Relaxed structures: LiSbO2

Sheets with different numbers of (001) layers were taken from layered LiSbO2, stacked as in the bulk. Indices refer to the conventional cell of the ordered crystal (P4mm). Each sheet stands free in vacuum, and its atoms and in-plane lattice relaxed.

A sheet of LiSbO2 (P4mm), 4 layers, relaxed in rev-vdW-DF2 (VASP):
16
Lattice="3.7668 0 0 0 3.7668 0 0 0 26.5873" pbc="T T F"
Sb 0 0 6.182
O 1.883 0 7.103
O 0 1.883 7.103
Li 1.883 1.883 7.647
Sb 0 0 10.454
O 1.883 0 11.373
O 0 1.883 11.373
Li 1.883 1.883 11.921
Sb 0 0 14.693
O 1.883 0 15.612
O 0 1.883 15.612
Li 1.883 1.883 16.16
Sb 0 0 18.965
O 1.883 0 19.885
O 0 1.883 19.885
Li 1.883 1.883 20.442
